Relaxed structures: WSiC2

The amount of Fe in WSiC2 was varied, by putting it in place of one W atom in cells of 36 and 16 atoms. In each cell the atoms and the lattice relaxed.

Fe substituting for W in WSiC2 (P3m1), 11.1% Fe, spin-polarized, relaxed in PBEsol:
{"group": "R3m", "cell": {"a": 9.245, "c": 16.626}, "sites": [["C", "3a", 0, 0, 0.1862], ["C", "3a", 0, 0, 0.5182], ["C", "3a", 0, 0, 0.8526], ["C", "9b", 0.21, 0.105, 0.0057], ["C", "9b", 0.221, 0.4421, 0.004], ["C", "9b", 0.2211, 0.4422, 0.3362], ["C", "18c", 0.0014, 0.3342, 0.5195], ["Fe", "3a", 0, 0, 0.0643], ["Si", "9b", 0.2205, 0.1103, 0.89], ["Si", "9b", 0.2209, 0.1105, 0.2198], ["Si", "9b", 0.2219, 0.111, 0.5537], ["W", "3a", 0, 0, 0.392], ["W", "3a", 0, 0, 0.7281], ["W", "18c", 0.0054, 0.3346, 0.7272]]}

Fe substituting for W in WSiC2 (P3m1), 25% Fe, spin-polarized, relaxed in PBEsol:
{"group": "P3m1", "cell": {"a": 6.141, "c": 5.488}, "sites": [["C", "1a", 0, 0, 0.3435], ["C", "1b", "1/3", "2/3", 0.8891], ["C", "3d", 0.0211, 0.5105, 0.351], ["C", "3d", 0.3356, 0.1678, 0.8896], ["Fe", "1b", "1/3", "2/3", 0.5276], ["Si", "1a", 0, 0, 0.9904], ["Si", "3d", 0.0046, 0.5023, 0.9988], ["W", "3d", 0.3409, 0.1704, 0.5103]]}
